Relaxed structures: NbW2MoSi8

In NbW2MoSi8, every Nb atom was replaced by Ti or V. Each began in the structure of NbW2MoSi8, and the atoms and the lattice relaxed within its symmetry.

NbW2MoSi8 (Cmmm), relaxed in SCAN (VASP):
{"group": "Cmmm", "cell": {"a": 4.543, "b": 7.905, "c": 9.083}, "sites": [["Mo", "2d", 0, 0, 0.5], ["Nb", "2a", 0, 0, 0], ["Si", "4i", 0, 0.3336, 0], ["Si", "4j", 0, 0.3347, 0.5], ["Si", "8n", 0, 0.1657, 0.2514], ["W", "4l", 0, 0.5, 0.2529]]}

TiW2MoSi8 (Cmmm), relaxed in SCAN (VASP):
{"group": "Cmmm", "cell": {"a": 4.537, "b": 7.873, "c": 9.043}, "sites": [["Mo", "2d", 0, 0, 0.5], ["Si", "4i", 0, 0.332, 0], ["Si", "4j", 0, 0.3341, 0.5], ["Si", "8n", 0, 0.1651, 0.2498], ["Ti", "2a", 0, 0, 0], ["W", "4l", 0, 0.5, 0.2502]]}

VW2MoSi8 (Cmmm), relaxed in SCAN (VASP):
{"group": "Cmmm", "cell": {"a": 4.495, "b": 7.811, "c": 8.979}, "sites": [["Mo", "2d", 0, 0, 0.5], ["Si", "4i", 0, 0.3332, 0], ["Si", "4j", 0, 0.3335, 0.5], ["Si", "8n", 0, 0.1641, 0.2458], ["V", "2a", 0, 0, 0], ["W", "4l", 0, 0.5, 0.25]]}
